Relaxed structures: LaSnSe

One point defect at a time was put into LaSnSe: Se-on-Sn antisite; La vacancy; Sn-on-La antisite. The perfect cell has 24 atoms. Its lattice was held, and the atoms relaxed.

A neutral Se-on-Sn antisite in LaSnSe (P4/nmm), 24-atom cell, relaxed in r2SCAN:
{"group": "I-4m2", "cell": {"a": 8.444, "c": 19.286}, "sites": [["La", "8i", 0, 0.2491, 0.8509], ["La", "8i", 0, 0.2492, 0.348], ["Se", "2a", 0, 0, 0], ["Se", "8i", 0, 0.2483, 0.1859], ["Se", "8i", 0, 0.2522, 0.6884], ["Sn", "2b", 0, 0, 0.5], ["Sn", "4f", 0, 0.5, 0.005], ["Sn", "8g", 0.2459, 0.2459, 0.5]]}

A neutral Se-on-Sn antisite in LaSnSe (P4/nmm), 24-atom cell, relaxed in PBEsol:
{"group": "I-4m2", "cell": {"a": 8.36, "c": 18.794}, "sites": [["La", "8i", 0, 0.2483, 0.8499], ["La", "8i", 0, 0.2485, 0.347], ["Se", "2a", 0, 0, 0], ["Se", "8i", 0, 0.2488, 0.1839], ["Se", "8i", 0, 0.2526, 0.6865], ["Sn", "2b", 0, 0, 0.5], ["Sn", "4f", 0, 0.5, 0.0059], ["Sn", "8g", 0.2478, 0.2478, 0.5]]}

A neutral La vacancy in LaSnSe (P4/nmm), 24-atom cell, relaxed in r2SCAN:
23
Lattice="0 8.4442 0 -8.4442 0 0 4.2221 4.2221 9.6432" pbc="T T T"
Sn -4.266 4.225 0.099
Sn 0.014 4.225 0.102
Sn -4.261 8.447 0.223
Sn 0.015 8.447 0.237
La -6.349 4.225 3.023
La -2.127 4.225 3.008
La -2.128 8.447 3.083
Se -4.211 2.141 3.595
Se -0.044 2.141 3.596
Se -4.211 6.308 3.595
Se -0.044 6.309 3.596
Se 2.096 4.225 6.068
Se -2.127 8.447 6.094
Se -2.127 4.225 6.161
Se 2.096 8.447 6.251
La -4.255 6.353 6.587
La 0.001 6.353 6.588
La -4.255 10.54 6.587
La 0.001 10.54 6.588
Sn -2.126 6.355 9.476
Sn -2.126 10.538 9.476
Sn 2.098 6.287 9.552
Sn 2.098 10.606 9.552

A neutral La vacancy in LaSnSe (P4/nmm), 24-atom cell, relaxed in PBEsol:
23
Lattice="0 8.3596 0 -8.3596 0 0 4.1798 4.1798 9.397" pbc="T T T"
Sn -4.203 4.182 0.15
Sn -0.006 4.182 0.151
Sn -4.292 8.362 0.42
Sn 0.084 8.362 0.424
La -6.285 4.182 2.927
La -2.105 4.182 2.874
La -2.105 8.362 3.041
Se -4.187 2.1 3.436
Se -0.024 2.1 3.436
Se -4.187 6.265 3.436
Se -0.024 6.265 3.436
Se 2.075 4.182 5.926
Se -2.105 4.182 5.978
Se -2.105 8.362 5.996
Se 2.075 8.362 6.244
La -4.204 6.282 6.412
La -0.006 6.282 6.413
La -4.204 10.442 6.412
La -0.006 10.442 6.413
Sn -2.105 6.3 9.119
Sn -2.105 10.424 9.119
Sn 2.076 6.174 9.243
Sn 2.076 10.55 9.243

A neutral Sn-on-La antisite in LaSnSe (P4/nmm), 24-atom cell, relaxed in r2SCAN:
{"group": "I4mm", "cell": {"a": 8.444, "c": 19.286}, "sites": [["La", "2a", 0, 0, 0.6508], ["La", "4b", 0, 0.5, 0.1535], ["La", "8c", 0.2498, 0.2498, 0.3469], ["Se", "2a", 0, 0, 0.3117], ["Se", "2a", 0, 0, 0.8143], ["Se", "4b", 0, 0.5, 0.313], ["Se", "8c", 0.2484, 0.2484, 0.6879], ["Sn", "2a", 0, 0, 0.1556], ["Sn", "8d", 0, 0.2522, 0.9985], ["Sn", "8d", 0, 0.2529, 0.5004]]}

A neutral Sn-on-La antisite in LaSnSe (P4/nmm), 24-atom cell, relaxed in PBEsol:
{"group": "I4mm", "cell": {"a": 8.36, "c": 18.794}, "sites": [["La", "2a", 0, 0, 0.6516], ["La", "4b", 0, 0.5, 0.1551], ["La", "8c", 0.2495, 0.2495, 0.3463], ["Se", "2a", 0, 0, 0.3121], ["Se", "2a", 0, 0, 0.8166], ["Se", "4b", 0, 0.5, 0.3158], ["Se", "8c", 0.2488, 0.2488, 0.6862], ["Sn", "2a", 0, 0, 0.1491], ["Sn", "8d", 0, 0.2517, 0.5008], ["Sn", "8d", 0, 0.2518, 0.9989]]}
